Relaxed structures: BaCaLa2Rh

In BaCaLa2Rh, one Ca atom in 6 was replaced by Sc, Sr or Cd. All runs used one cell of 30 atoms, in which the atoms and the lattice relaxed.

BaCaLa2Rh (P2/m), relaxed in r2SCAN:
{"group": "P2/m", "cell": {"a": 5.639, "b": 5.637, "c": 6.074, "beta": 90.02}, "sites": [["Ba", "1a", 0, 0, 0], ["Ca", "1e", 0.5, 0.5, 0], ["La", "1f", 0, 0.5, 0.5], ["La", "1g", 0.5, 0, 0.5], ["Rh", "1h", 0.5, 0.5, 0.5]]}

BaCaLa2Rh (P2/m), relaxed in PBEsol:
{"group": "P2/m", "cell": {"a": 5.554, "b": 5.551, "c": 5.941, "beta": 90.01}, "sites": [["Ba", "1a", 0, 0, 0], ["Ca", "1e", 0.5, 0.5, 0], ["La", "1f", 0, 0.5, 0.5], ["La", "1g", 0.5, 0, 0.5], ["Rh", "1h", 0.5, 0.5, 0.5]]}

BaCaLa2Rh (P2/m), relaxed in r2SCAN+D3(BJ)-ATM:
{"group": "P2/m", "cell": {"a": 5.613, "b": 5.612, "c": 6.031, "beta": 90.02}, "sites": [["Ba", "1a", 0, 0, 0], ["Ca", "1e", 0.5, 0.5, 0], ["La", "1f", 0, 0.5, 0.5], ["La", "1g", 0.5, 0, 0.5], ["Rh", "1h", 0.5, 0.5, 0.5]]}

BaCaLa2Rh (P2/m), relaxed in HSE06:
{"group": "P2/m", "cell": {"a": 5.654, "b": 5.654, "c": 6.093, "beta": 90.02}, "sites": [["Ba", "1a", 0, 0, 0], ["Ca", "1e", 0.5, 0.5, 0], ["La", "1f", 0, 0.5, 0.5], ["La", "1g", 0.5, 0, 0.5], ["Rh", "1h", 0.5, 0.5, 0.5]]}

BaCaLa2Rh (P2/m), relaxed in HISS:
{"group": "P2/m", "cell": {"a": 5.662, "b": 5.661, "c": 6.126, "beta": 90.02}, "sites": [["Ba", "1a", 0, 0, 0], ["Ca", "1e", 0.5, 0.5, 0], ["La", "1f", 0, 0.5, 0.5], ["La", "1g", 0.5, 0, 0.5], ["Rh", "1h", 0.5, 0.5, 0.5]]}

Sc substituting for Ca in BaCaLa2Rh (P2/m), 1 in 6, relaxed in r2SCAN:
{"group": "C2/m", "cell": {"a": 16.431, "b": 11.281, "c": 13.221, "beta": 111.41}, "sites": [["Ba", "4g", 0, 0.2424, 0], ["Ba", "8j", 0.1673, 0.2443, 0.6624], ["Ca", "2d", 0, 0.5, 0.5], ["Ca", "4i", 0.1623, 0.5, 0.1631], ["Ca", "4i", 0.1668, 0, 0.1722], ["La", "4e", 0.25, 0.25, 0], ["La", "4i", 0.0847, 0.5, 0.8332], ["La", "4i", 0.0871, 0, 0.8256], ["La", "4i", 0.2476, 0, 0.504], ["La", "8j", 0.0786, 0.2497, 0.3371], ["Rh", "4i", 0.0776, 0, 0.3447], ["Rh", "4i", 0.0826, 0.5, 0.3334], ["Rh", "4i", 0.249, 0, 0.0009], ["Sc", "2c", 0, 0, 0.5]]}

Sc substituting for Ca in BaCaLa2Rh (P2/m), 1 in 6, relaxed in PBEsol:
{"group": "C2/m", "cell": {"a": 16.12, "b": 11.117, "c": 12.951, "beta": 110.98}, "sites": [["Ba", "4g", 0, 0.2407, 0], ["Ba", "8j", 0.167, 0.2419, 0.6619], ["Ca", "2d", 0, 0.5, 0.5], ["Ca", "4i", 0.1621, 0.5, 0.1621], ["Ca", "4i", 0.1677, 0, 0.1737], ["La", "4e", 0.25, 0.25, 0], ["La", "4i", 0.0846, 0.5, 0.833], ["La", "4i", 0.0868, 0, 0.8256], ["La", "4i", 0.2483, 0, 0.503], ["La", "8j", 0.0785, 0.2497, 0.3367], ["Rh", "4i", 0.0779, 0, 0.3445], ["Rh", "4i", 0.0826, 0.5, 0.3327], ["Rh", "4i", 0.2487, 0, 0.0016], ["Sc", "2c", 0, 0, 0.5]]}

Sc substituting for Ca in BaCaLa2Rh (P2/m), 1 in 6, relaxed in r2SCAN+D3(BJ)-ATM:
{"group": "C2/m", "cell": {"a": 16.332, "b": 11.233, "c": 13.132, "beta": 111.24}, "sites": [["Ba", "4g", 0, 0.2419, 0], ["Ba", "8j", 0.1675, 0.2445, 0.6622], ["Ca", "2d", 0, 0.5, 0.5], ["Ca", "4i", 0.1622, 0.5, 0.1629], ["Ca", "4i", 0.1669, 0, 0.1724], ["La", "4e", 0.25, 0.25, 0], ["La", "4i", 0.0846, 0.5, 0.8333], ["La", "4i", 0.0873, 0, 0.8254], ["La", "4i", 0.2474, 0, 0.5041], ["La", "8j", 0.0784, 0.2497, 0.3369], ["Rh", "4i", 0.0776, 0, 0.3443], ["Rh", "4i", 0.0826, 0.5, 0.3333], ["Rh", "4i", 0.249, 0, 0.001], ["Sc", "2c", 0, 0, 0.5]]}

Sc substituting for Ca in BaCaLa2Rh (P2/m), 1 in 6, relaxed in HSE06:
{"group": "C2/m", "cell": {"a": 16.484, "b": 11.308, "c": 13.262, "beta": 111.46}, "sites": [["Ba", "4g", 0, 0.2423, 0], ["Ba", "8j", 0.1686, 0.2478, 0.6637], ["Ca", "2d", 0, 0.5, 0.5], ["Ca", "4i", 0.1626, 0.5, 0.1636], ["Ca", "4i", 0.1661, 0, 0.1715], ["La", "4e", 0.25, 0.25, 0], ["La", "4i", 0.0839, 0.5, 0.8351], ["La", "4i", 0.0878, 0, 0.8237], ["La", "4i", 0.2461, 0, 0.5059], ["La", "8j", 0.0778, 0.2496, 0.3383], ["Rh", "4i", 0.0774, 0, 0.3445], ["Rh", "4i", 0.0821, 0.5, 0.3332], ["Rh", "4i", 0.2493, 0, 0.0012], ["Sc", "2c", 0, 0, 0.5]]}

Sr substituting for Ca in BaCaLa2Rh (P2/m), 1 in 6, relaxed in r2SCAN:
{"group": "C2/m", "cell": {"a": 16.651, "b": 11.276, "c": 13.49, "beta": 112.65}, "sites": [["Ba", "4g", 0, 0.2546, 0], ["Ba", "8j", 0.1687, 0.2567, 0.67], ["Ca", "2d", 0, 0.5, 0.5], ["Ca", "4i", 0.165, 0, 0.1625], ["Ca", "4i", 0.1689, 0.5, 0.1686], ["La", "4e", 0.25, 0.25, 0], ["La", "4i", 0.0827, 0, 0.836], ["La", "4i", 0.0829, 0.5, 0.834], ["La", "4i", 0.2495, 0.5, 0.4994], ["La", "8j", 0.0843, 0.2507, 0.3327], ["Rh", "4i", 0.0839, 0.5, 0.3335], ["Rh", "4i", 0.0865, 0, 0.3279], ["Rh", "4i", 0.25, 0.5, 0.0007], ["Sr", "2c", 0, 0, 0.5]]}

Sr substituting for Ca in BaCaLa2Rh (P2/m), 1 in 6, relaxed in PBEsol:
{"group": "C2/m", "cell": {"a": 16.323, "b": 11.095, "c": 13.199, "beta": 112.27}, "sites": [["Ba", "4g", 0, 0.2548, 0], ["Ba", "8j", 0.1724, 0.2613, 0.6704], ["Ca", "2d", 0, 0.5, 0.5], ["Ca", "4i", 0.1625, 0, 0.1591], ["Ca", "4i", 0.1683, 0.5, 0.1686], ["La", "4e", 0.25, 0.25, 0], ["La", "4i", 0.0828, 0.5, 0.8342], ["La", "4i", 0.0843, 0, 0.8325], ["La", "4i", 0.2489, 0, 0.5035], ["La", "8j", 0.0819, 0.2504, 0.3334], ["Rh", "4i", 0.0839, 0.5, 0.3341], ["Rh", "4i", 0.087, 0, 0.327], ["Rh", "4i", 0.25, 0.5, 0.0011], ["Sr", "2c", 0, 0, 0.5]]}

Sr substituting for Ca in BaCaLa2Rh (P2/m), 1 in 6, relaxed in r2SCAN+D3(BJ)-ATM:
{"group": "C2/m", "cell": {"a": 16.55, "b": 11.223, "c": 13.398, "beta": 112.52}, "sites": [["Ba", "4g", 0, 0.2542, 0], ["Ba", "8j", 0.1691, 0.2572, 0.6702], ["Ca", "2d", 0, 0.5, 0.5], ["Ca", "4i", 0.1648, 0, 0.1622], ["Ca", "4i", 0.1688, 0.5, 0.1685], ["La", "4e", 0.25, 0.25, 0], ["La", "4i", 0.0828, 0.5, 0.8344], ["La", "4i", 0.0829, 0, 0.8356], ["La", "4i", 0.2497, 0.5, 0.499], ["La", "8j", 0.0841, 0.2506, 0.3328], ["Rh", "4i", 0.0838, 0.5, 0.3336], ["Rh", "4i", 0.0866, 0, 0.3278], ["Rh", "4i", 0.2499, 0.5, 0.0007], ["Sr", "2c", 0, 0, 0.5]]}

Sr substituting for Ca in BaCaLa2Rh (P2/m), 1 in 6, relaxed in HSE06:
{"group": "C2/m", "cell": {"a": 16.694, "b": 11.314, "c": 13.52, "beta": 112.58}, "sites": [["Ba", "4g", 0, 0.255, 0], ["Ba", "8j", 0.1686, 0.2561, 0.6696], ["Ca", "2d", 0, 0.5, 0.5], ["Ca", "4i", 0.1648, 0, 0.1628], ["Ca", "4i", 0.1687, 0.5, 0.1684], ["La", "4e", 0.25, 0.25, 0], ["La", "4i", 0.083, 0, 0.8361], ["La", "4i", 0.0833, 0.5, 0.8336], ["La", "4i", 0.2495, 0.5, 0.4991], ["La", "8j", 0.0839, 0.2508, 0.3328], ["Rh", "4i", 0.0841, 0.5, 0.3337], ["Rh", "4i", 0.0862, 0, 0.3286], ["Rh", "4i", 0.2499, 0, 0.9992], ["Sr", "2c", 0, 0, 0.5]]}

Cd substituting for Ca in BaCaLa2Rh (P2/m), 1 in 6, relaxed in r2SCAN:
{"group": "C2/m", "cell": {"a": 16.437, "b": 11.129, "c": 13.3, "beta": 112.29}, "sites": [["Ba", "4g", 0, 0.2752, 0], ["Ba", "8j", 0.1477, 0.2201, 0.6513], ["Ca", "2d", 0, 0.5, 0.5], ["Ca", "4i", 0.1709, 0, 0.1703], ["Ca", "4i", 0.1713, 0.5, 0.1708], ["Cd", "2c", 0, 0, 0.5], ["La", "4e", 0.25, 0.25, 0], ["La", "4i", 0.0735, 0, 0.8451], ["La", "4i", 0.0887, 0.5, 0.8179], ["La", "4i", 0.2437, 0.5, 0.5149], ["La", "8j", 0.0917, 0.247, 0.3272], ["Rh", "4i", 0.0758, 0, 0.3471], ["Rh", "4i", 0.0859, 0.5, 0.335], ["Rh", "4i", 0.2489, 0, 0.9954]]}

Cd substituting for Ca in BaCaLa2Rh (P2/m), 1 in 6, relaxed in PBEsol:
{"group": "C2/m", "cell": {"a": 16.123, "b": 10.962, "c": 13.036, "beta": 111.96}, "sites": [["Ba", "4g", 0, 0.2796, 0], ["Ba", "8j", 0.146, 0.2204, 0.65], ["Ca", "2d", 0, 0.5, 0.5], ["Ca", "4i", 0.1702, 0, 0.1702], ["Ca", "4i", 0.1739, 0.5, 0.1732], ["Cd", "2c", 0, 0, 0.5], ["La", "4e", 0.25, 0.25, 0], ["La", "4i", 0.0727, 0, 0.8464], ["La", "4i", 0.089, 0.5, 0.8178], ["La", "4i", 0.2442, 0.5, 0.5147], ["La", "8j", 0.0921, 0.2471, 0.3261], ["Rh", "4i", 0.0754, 0, 0.3461], ["Rh", "4i", 0.0854, 0.5, 0.3342], ["Rh", "4i", 0.2488, 0, 0.9958]]}

Cd substituting for Ca in BaCaLa2Rh (P2/m), 1 in 6, relaxed in r2SCAN+D3(BJ)-ATM:
{"group": "C2/m", "cell": {"a": 16.327, "b": 11.077, "c": 13.207, "beta": 112.11}, "sites": [["Ba", "4g", 0, 0.2782, 0], ["Ba", "8j", 0.1477, 0.2203, 0.6515], ["Ca", "2d", 0, 0.5, 0.5], ["Ca", "4i", 0.1701, 0, 0.1701], ["Ca", "4i", 0.1723, 0.5, 0.1719], ["Cd", "2c", 0, 0, 0.5], ["La", "4e", 0.25, 0.25, 0], ["La", "4i", 0.0729, 0, 0.8463], ["La", "4i", 0.0894, 0.5, 0.8173], ["La", "4i", 0.2436, 0.5, 0.5151], ["La", "8j", 0.0917, 0.2468, 0.327], ["Rh", "4i", 0.0756, 0, 0.3466], ["Rh", "4i", 0.0856, 0.5, 0.3347], ["Rh", "4i", 0.2488, 0, 0.9954]]}

Cd substituting for Ca in BaCaLa2Rh (P2/m), 1 in 6, relaxed in HSE06:
{"group": "C2/m", "cell": {"a": 16.516, "b": 11.151, "c": 13.378, "beta": 112.56}, "sites": [["Ba", "4g", 0, 0.2722, 0], ["Ba", "8j", 0.1478, 0.2231, 0.6511], ["Ca", "2d", 0, 0.5, 0.5], ["Ca", "4i", 0.1715, 0, 0.1703], ["Ca", "4i", 0.1715, 0.5, 0.1708], ["Cd", "2c", 0, 0, 0.5], ["La", "4e", 0.25, 0.25, 0], ["La", "4i", 0.0738, 0, 0.8442], ["La", "4i", 0.0881, 0.5, 0.8178], ["La", "4i", 0.2437, 0.5, 0.5146], ["La", "8j", 0.0922, 0.2472, 0.3262], ["Rh", "4i", 0.0761, 0, 0.347], ["Rh", "4i", 0.0862, 0.5, 0.3357], ["Rh", "4i", 0.249, 0, 0.9951]]}

Cd substituting for Ca in BaCaLa2Rh (P2/m), 1 in 6, relaxed in HISS:
{"group": "C2/m", "cell": {"a": 16.566, "b": 11.168, "c": 13.431, "beta": 112.67}, "sites": [["Ba", "4g", 0, 0.2709, 0], ["Ba", "8j", 0.1482, 0.2235, 0.6513], ["Ca", "2d", 0, 0.5, 0.5], ["Ca", "4i", 0.1712, 0.5, 0.1707], ["Ca", "4i", 0.1715, 0, 0.1702], ["Cd", "2c", 0, 0, 0.5], ["La", "4e", 0.25, 0.25, 0], ["La", "4i", 0.0739, 0, 0.8432], ["La", "4i", 0.0879, 0.5, 0.8186], ["La", "4i", 0.2436, 0.5, 0.5141], ["La", "8j", 0.0918, 0.2471, 0.3267], ["Rh", "4i", 0.0761, 0, 0.3476], ["Rh", "4i", 0.0861, 0.5, 0.3358], ["Rh", "4i", 0.2488, 0, 0.9948]]}
